Ti2WMoCo8 (P3m1)

This crystal was built from Ta2WMoCo8 (P3m1; itself made from TaMoCo4 by substitution) by replacing Ta by Ti.

How was it computed?
The geometry is from r2SCAN (500 eV cutoff) under symmetry constraints. Values from PBEsol and the machine-learned potential SevenNet-l3i5 follow a separate relaxation.

Computing times, on virtual CPUs of a shared AMD EPYC server
Method | k-points | One run
r2SCAN | 8×8×5 | 2.5 min on 2 CPUs
PBEsol | 8×8×5 | 83 s on 2 CPUs
r2SCAN+rVV10 | 8×8×5 | 2.4 min on 1 CPU
SevenNet-l3i5 | n/a | under 1 s on 1 CPU
PBEsol+DMFT (w2dynamics) | 8×8×4 | not given
One run is the wall time to compute the 12-atom cell from scratch, at fixed geometry with those k-points, plus any analysis of its bands, orbitals and charges, which differs between methods. DMFT's k-points and times are for primitive cells, which can have fewer atoms, and one run covers its bands and all the iterations of its loop.

r2SCAN tends to overstate a metal's moments. The density of states is a broadened average over interpolated bands, and can be 20% or more from the value at the Fermi level itself. The spins were started parallel, and another order may lie lower.

Where are the atoms?
data_Ti2WMoCo8
_symmetry_space_group_name_H-M 'P3m1'
_symmetry_Int_Tables_number 156
_cell_length_a 4.715
_cell_length_b 4.715
_cell_length_c 7.688
_cell_angle_alpha 90
_cell_angle_beta 90
_cell_angle_gamma 120
loop_
_atom_site_label
_atom_site_fract_x
_atom_site_fract_y
_atom_site_fract_z
Co1 0 0 0.4994
Co2 0 0 0
Co3 0.3397 0.1699 0.2483
Co4 0.1698 0.3396 0.7517
Mo1 0.6667 0.3333 0.5496
Ti1 0.6667 0.3333 0.931
Ti2 0.3333 0.6667 0.0685
W1 0.3333 0.6667 0.4515

What does the calculation predict?
Formation energy (eV/atom): PBEsol gives −0.181, SevenNet-l3i5 gives −0.232
Spin moment per atom (μB): PBEsol gives 0.40
Volume per atom (Å³): PBEsol gives 11.71, SevenNet-l3i5 gives 12.13
Bulk modulus (GPa): PBEsol gives 244, SevenNet-l3i5 gives 256
Density of states within 0.4 eV of E_F (states/eV per atom): PBEsol gives 1.43

The force field EAM disagrees on the bulk modulus, giving 174 GPa. The hybrid HSE06 in a DFT program has no result, as its electronic state failed the program's own checks. Dynamical mean-field theory (PBEsol+DMFT in w2dynamics; U = 7.3 eV and J = 0.88 eV on Co d; U = 3.2 eV and J = 0.53 eV on Mo d; U = 3.7 eV and J = 0.57 eV on Ti d) describes the paramagnet at 600 K. Such results depend on U and J. The paramagnet is a Fermi liquid. It has a mass enhancement of 1.5 and no large unscreened d moment.

What is known of its stability?
At 0 K, PBEsol finds no imaginary vibration at the zone centre.